Relaxed structures: BaPd2As2

In BaPd2As2, a fraction x of the Ba atoms was replaced by Ca. Every composition used one cell of 10 atoms with 2 of these sites, and the atoms and the lattice relaxed.

BaCaPd4As4 (I4/mmm), relaxed in PBEsol (VASP):
{"group": "I4/mmm", "cell": {"a": 6.033, "c": 10.922}, "sites": [["As", "8g", 0, 0.5, 0.1222], ["Ba", "2b", 0, 0, 0.5], ["Ca", "2a", 0, 0, 0], ["Pd", "8f", 0.25, 0.25, 0.25]]}

CaPd2As2 (P4/mmm), relaxed in r2SCAN (VASP):
{"group": "P4/mmm", "cell": {"a": 4.205, "c": 5.434}, "sites": [["As", "2h", 0.5, 0.5, 0.2335], ["Ca", "1a", 0, 0, 0], ["Pd", "2e", 0, 0.5, 0.5]]}

CaPd2As2 (P4/mmm), relaxed in PBEsol (VASP):
{"group": "P4/mmm", "cell": {"a": 4.166, "c": 5.404}, "sites": [["As", "2h", 0.5, 0.5, 0.2331], ["Ca", "1a", 0, 0, 0], ["Pd", "2e", 0, 0.5, 0.5]]}
